Relaxed structures: YTaN2O

Films of YTaN2O with (110) faces were cut to different thicknesses. Each has the bulk's composition, and bare surfaces. Indices refer to the conventional cell of the ordered crystal (Pmc21). The in-plane lattice was held at the bulk's, and all atoms relaxed.

YTaN2O (Pmc21), relaxed in r2SCAN+D3(BJ):
{"group": "Pmc2_1", "cell": {"a": 3.664, "b": 6.119, "c": 5.754}, "sites": [["N", "2a", 0, 0.2089, 0.5987], ["N", "2b", 0.5, 0.4052, 0.891], ["O", "2b", 0.5, 0.1003, 0.2725], ["Ta", "2b", 0.5, 0.318, 0.5394], ["Y", "2a", 0, 0.1589, 0.9974]]}

The (110) surface of YTaN2O (Pmc21), 6.3 Å film, relaxed in HSE06:
20
Lattice="5.7772 0 0 0 7.1427 0 0 0 18.6356" pbc="T T F"
O 2.675 0.644 6.029
N 0.422 2.797 7.073
N 5.042 5.995 7.234
Ta 3.184 6.482 7.242
Y 2.603 2.52 7.256
N 2.135 4.898 7.823
Ta 0.144 4.45 8.015
Y 5.577 1.189 8.516
N 3.265 0.658 8.619
O 4.406 3.271 8.977
O 1.518 2.352 9.659
N 0.376 4.965 10.017
Y 2.688 4.434 10.12
Ta 3.032 1.172 10.621
N 5.023 0.724 10.813
Y 5.491 3.102 11.379
Ta 0.295 6.283 11.394
N 2.153 6.77 11.402
N 3.31 2.825 11.563
O 5.564 4.979 12.607

The (110) surface of YTaN2O (Pmc21), 6.3 Å film, relaxed in PBEsol:
20
Lattice="5.7433 0 0 0 7.1243 0 0 0 18.6356" pbc="T T F"
O 2.627 0.646 6.049
N 0.392 2.768 7.07
N 5.031 5.989 7.225
Ta 3.162 6.449 7.242
Y 2.58 2.499 7.307
N 2.133 4.852 7.827
Ta 0.14 4.43 8.017
Y 5.553 1.145 8.511
N 3.256 0.628 8.634
O 4.406 3.249 9.035
O 1.535 2.359 9.6
N 0.384 4.98 10.002
Y 2.681 4.463 10.124
Ta 3.012 1.178 10.619
N 5.004 0.756 10.809
Y 5.452 3.109 11.328
Ta 0.29 6.283 11.394
N 2.159 6.743 11.411
N 3.263 2.84 11.566
O 5.499 4.962 12.587

The (110) surface of YTaN2O (Pmc21), 6.3 Å film, relaxed in r2SCAN:
20
Lattice="5.7823 0 0 0 7.1562 0 0 0 18.6356" pbc="T T F"
O 2.663 0.639 6.028
N 0.412 2.793 7.065
N 5.049 6.001 7.225
Ta 3.184 6.485 7.238
Y 2.608 2.521 7.266
N 2.137 4.898 7.818
Ta 0.144 4.455 8.011
Y 5.593 1.167 8.509
N 3.27 0.642 8.624
O 4.418 3.271 8.996
O 1.527 2.362 9.64
N 0.378 4.991 10.011
Y 2.702 4.466 10.127
Ta 3.035 1.178 10.624
N 5.028 0.735 10.817
Y 5.499 3.112 11.369
Ta 0.293 6.304 11.398
N 2.158 6.788 11.411
N 3.303 2.84 11.571
O 5.554 4.994 12.607

The (110) surface of YTaN2O (Pmc21), 6.3 Å film, relaxed in r2SCAN+D3(BJ):
20
Lattice="5.7536 0 0 0 7.132 0 0 0 18.6356" pbc="T T F"
O 2.651 0.638 6.021
N 0.401 2.773 7.061
N 5.031 5.98 7.22
Ta 3.167 6.459 7.23
Y 2.603 2.513 7.263
N 2.128 4.872 7.817
Ta 0.14 4.43 8.013
Y 5.574 1.146 8.511
N 3.246 0.629 8.622
O 4.393 3.252 9
O 1.516 2.362 9.635
N 0.369 4.985 10.013
Y 2.697 4.468 10.125
Ta 3.017 1.184 10.623
N 5.005 0.742 10.818
Y 5.48 3.101 11.373
Ta 0.29 6.287 11.406
N 2.154 6.766 11.416
N 3.278 2.841 11.575
O 5.527 4.976 12.615

The (110) surface of YTaN2O (Pmc21), 9.4 Å film, relaxed in HSE06:
30
Lattice="5.7772 0 0 0 7.1427 0 0 0 21.7698" pbc="T T F"
O 2.893 0.832 5.858
Y 2.74 2.742 7.064
Ta 3.256 6.681 7.149
N 0.571 2.982 7.166
N 5.117 6.259 7.355
N 2.204 5.118 7.742
Ta 0.285 4.678 8.069
N 3.159 0.9 8.47
Y 5.586 1.382 8.469
O 4.259 3.333 8.888
O 1.429 2.332 9.982
N 0.505 4.874 10.015
Y 2.787 4.468 10.218
Ta 2.959 1.169 10.464
N 4.982 0.711 10.615
N 2.094 6.786 11.155
Ta 0.07 6.328 11.305
Y 5.676 3.029 11.552
N 3.394 2.623 11.755
O 4.317 5.165 11.788
O 1.371 4.164 12.882
Y 2.698 6.115 13.301
N 0.27 6.597 13.3
Ta 3.173 2.819 13.701
N 5.093 2.379 14.028
N 2.228 1.237 14.415
Ta 0.368 0.815 14.621
N 3.46 4.515 14.604
Y 5.629 4.755 14.706
O 0.005 6.665 15.912

The (110) surface of YTaN2O (Pmc21), 9.4 Å film, relaxed in PBEsol:
30
Lattice="5.7433 0 0 0 7.1243 0 0 0 21.7698" pbc="T T F"
O 2.841 0.802 5.873
Y 2.73 2.713 7.082
N 0.563 2.941 7.15
Ta 3.226 6.634 7.167
N 5.094 6.22 7.357
N 2.194 5.065 7.798
Ta 0.257 4.627 8.088
N 3.162 0.893 8.472
Y 5.568 1.343 8.468
O 4.267 3.308 8.906
O 1.42 2.339 9.946
N 0.487 4.848 10.034
Y 2.763 4.461 10.224
Ta 2.949 1.167 10.459
N 4.961 0.728 10.625
N 2.089 6.75 11.145
Ta 0.077 6.31 11.311
Y 5.634 3.016 11.546
N 3.359 2.629 11.736
O 4.292 5.138 11.823
O 1.396 4.169 12.863
Y 2.696 6.134 13.302
N 0.291 6.584 13.297
Ta 3.129 2.851 13.682
N 5.066 2.412 13.972
N 2.222 1.257 14.413
Ta 0.354 0.843 14.603
N 3.435 4.536 14.62
Y 5.602 4.764 14.688
O 5.712 6.675 15.897

The (110) surface of YTaN2O (Pmc21), 9.4 Å film, relaxed in r2SCAN:
30
Lattice="5.7823 0 0 0 7.1562 0 0 0 21.7698" pbc="T T F"
O 2.878 0.81 5.85
Y 2.747 2.735 7.058
N 0.567 2.972 7.148
Ta 3.253 6.676 7.147
N 5.121 6.252 7.345
N 2.204 5.11 7.754
Ta 0.276 4.67 8.068
N 3.165 0.891 8.464
Y 5.605 1.361 8.458
O 4.28 3.327 8.901
O 1.435 2.344 9.96
N 0.498 4.886 10.017
Y 2.786 4.477 10.226
Ta 2.966 1.17 10.459
N 4.99 0.712 10.616
N 2.099 6.799 11.153
Ta 0.075 6.34 11.31
Y 5.678 3.034 11.544
N 3.389 2.624 11.753
O 4.326 5.167 11.81
O 1.389 4.183 12.868
Y 2.714 6.15 13.312
N 0.274 6.62 13.306
Ta 3.167 2.84 13.702
N 5.096 2.4 14.016
N 2.23 1.259 14.425
Ta 0.362 0.835 14.623
N 3.459 4.538 14.621
Y 5.638 4.776 14.712
O 5.769 6.701 15.919

The (110) surface of YTaN2O (Pmc21), 9.4 Å film, relaxed in r2SCAN+D3(BJ):
30
Lattice="5.7536 0 0 0 7.132 0 0 0 21.7698" pbc="T T F"
O 2.844 0.778 5.851
Y 2.733 2.709 7.056
N 0.553 2.938 7.131
Ta 3.229 6.626 7.15
N 5.097 6.202 7.341
N 2.194 5.063 7.777
Ta 0.256 4.62 8.079
N 3.156 0.873 8.458
Y 5.591 1.323 8.453
O 4.284 3.306 8.918
O 1.432 2.341 9.932
N 0.49 4.871 10.027
Y 2.772 4.469 10.235
Ta 2.957 1.169 10.452
N 4.973 0.708 10.615
N 2.096 6.777 11.154
Ta 0.08 6.317 11.318
Y 5.649 3.017 11.535
N 3.367 2.615 11.743
O 4.308 5.144 11.838
O 1.407 4.179 12.852
Y 2.715 6.162 13.317
N 0.279 6.613 13.312
Ta 3.133 2.865 13.691
N 5.07 2.423 13.993
N 2.22 1.283 14.429
Ta 0.352 0.859 14.62
N 3.43 4.548 14.639
Y 5.61 4.776 14.714
O 5.721 6.708 15.919

The (110) surface of YTaN2O (Pmc21), 12.5 Å film, relaxed in HSE06:
40
Lattice="5.7772 0 0 0 7.1427 0 0 0 24.9041" pbc="T T F"
O 2.863 0.721 5.881
Y 2.733 2.661 7.085
N 0.581 2.911 7.132
Ta 3.277 6.578 7.163
N 5.136 6.121 7.362
N 2.238 5.033 7.822
Ta 0.27 4.56 8.131
Y 5.634 1.272 8.448
N 3.25 0.839 8.453
O 4.429 3.337 8.973
O 1.41 2.239 9.834
N 0.567 4.898 10.09
Y 2.841 4.605 10.25
Ta 2.981 1.161 10.427
N 5.002 0.694 10.653
N 2.178 6.796 11.222
Y 5.627 3.036 11.379
Ta 0.14 6.352 11.41
N 3.339 2.71 11.568
O 4.41 5.156 11.992
O 1.521 4.215 12.913
N 0.45 6.661 13.336
Ta 3.028 3.019 13.494
Y 2.739 6.335 13.525
N 5.067 2.574 13.682
N 2.114 1.534 14.251
Ta 0.093 1.067 14.478
Y 5.73 4.766 14.654
N 3.455 4.472 14.814
O 4.298 7.132 15.07
O 1.541 6.034 15.931
Y 2.745 0.956 16.457
N 0.361 1.389 16.451
Ta 3.159 4.811 16.773
N 5.127 4.337 17.082
N 2.247 3.25 17.542
Ta 0.388 2.793 17.741
N 3.47 6.46 17.772
Y 5.621 6.71 17.819
O 5.751 1.507 19.023

The (110) surface of YTaN2O (Pmc21), 12.5 Å film, relaxed in PBEsol:
40
Lattice="5.7433 0 0 0 7.1243 0 0 0 24.9041" pbc="T T F"
O 2.815 0.72 5.906
Y 2.72 2.639 7.137
N 0.559 2.883 7.125
Ta 3.251 6.541 7.173
N 5.119 6.102 7.351
N 2.229 4.986 7.852
Ta 0.258 4.533 8.134
Y 5.609 1.245 8.45
N 3.247 0.811 8.472
O 4.403 3.299 8.996
O 1.43 2.272 9.794
N 0.545 4.888 10.093
Y 2.815 4.587 10.252
Ta 2.977 1.159 10.432
N 4.988 0.722 10.662
N 2.166 6.771 11.23
Y 5.599 3.033 11.377
Ta 0.141 6.338 11.415
N 3.317 2.715 11.565
O 4.371 5.137 12.011
O 1.499 4.209 12.893
N 0.445 6.631 13.339
Ta 3.012 3.009 13.489
Y 2.728 6.313 13.527
N 5.038 2.575 13.674
N 2.117 1.501 14.242
Ta 0.105 1.064 14.472
Y 5.687 4.76 14.652
N 3.417 4.459 14.811
O 4.301 7.075 15.11
O 1.531 6.048 15.908
N 0.375 1.411 16.433
Y 2.737 0.978 16.455
Ta 3.13 4.814 16.77
N 5.1 4.36 17.052
N 2.247 3.244 17.553
Ta 0.379 2.806 17.731
N 3.431 6.464 17.779
Y 5.591 6.708 17.768
O 5.687 1.502 18.998

The (110) surface of YTaN2O (Pmc21), 12.5 Å film, relaxed in r2SCAN:
40
Lattice="5.7823 0 0 0 7.1562 0 0 0 24.9041" pbc="T T F"
O 2.848 0.709 5.871
Y 2.741 2.66 7.085
N 0.575 2.905 7.113
Ta 3.274 6.577 7.155
N 5.14 6.12 7.342
N 2.236 5.031 7.821
Ta 0.265 4.56 8.119
N 3.257 0.824 8.448
Y 5.651 1.255 8.433
O 4.43 3.328 8.969
O 1.431 2.267 9.809
N 0.551 4.912 10.083
Y 2.837 4.604 10.248
Ta 2.992 1.162 10.42
N 5.015 0.7 10.651
N 2.179 6.812 11.216
Y 5.64 3.041 11.378
Ta 0.14 6.365 11.41
N 3.345 2.712 11.567
O 4.41 5.166 12.012
O 1.519 4.223 12.892
N 0.453 6.677 13.337
Ta 3.031 3.023 13.495
Y 2.749 6.348 13.526
N 5.07 2.576 13.689
N 2.124 1.532 14.253
Ta 0.101 1.07 14.484
Y 5.728 4.785 14.656
N 3.442 4.476 14.821
O 4.322 7.122 15.095
O 1.539 6.061 15.935
Y 2.76 0.977 16.471
N 0.366 1.408 16.456
Ta 3.156 4.828 16.785
N 5.127 4.358 17.083
N 2.249 3.268 17.562
Ta 0.383 2.811 17.749
N 3.466 6.483 17.791
Y 5.632 6.729 17.82
O 5.739 1.523 19.033

The (110) surface of YTaN2O (Pmc21), 12.5 Å film, relaxed in r2SCAN+D3(BJ):
40
Lattice="5.7536 0 0 0 7.132 0 0 0 24.9041" pbc="T T F"
O 2.82 0.687 5.874
Y 2.728 2.633 7.093
N 0.556 2.872 7.104
Ta 3.254 6.53 7.152
N 5.12 6.08 7.333
N 2.226 4.984 7.83
Ta 0.255 4.52 8.12
N 3.241 0.794 8.449
Y 5.633 1.22 8.432
O 4.41 3.294 8.981
O 1.437 2.27 9.787
N 0.538 4.895 10.084
Y 2.82 4.582 10.252
Ta 2.984 1.155 10.417
N 4.998 0.697 10.651
N 2.171 6.788 11.219
Y 5.619 3.023 11.376
Ta 0.141 6.337 11.414
N 3.328 2.698 11.566
O 4.385 5.142 12.031
O 1.508 4.215 12.873
N 0.451 6.658 13.338
Ta 3.017 3.02 13.49
Y 2.742 6.334 13.528
N 5.048 2.569 13.685
N 2.122 1.527 14.254
Ta 0.107 1.07 14.487
Y 5.697 4.775 14.652
N 3.415 4.462 14.82
O 4.314 7.087 15.117
O 1.533 6.062 15.923
Y 2.756 1.005 16.472
N 0.365 1.43 16.455
Ta 3.132 4.837 16.784
N 5.103 4.373 17.074
N 2.243 3.277 17.571
Ta 0.377 2.826 17.752
N 3.433 6.485 17.8
Y 5.605 6.723 17.811
O 5.697 1.538 19.03
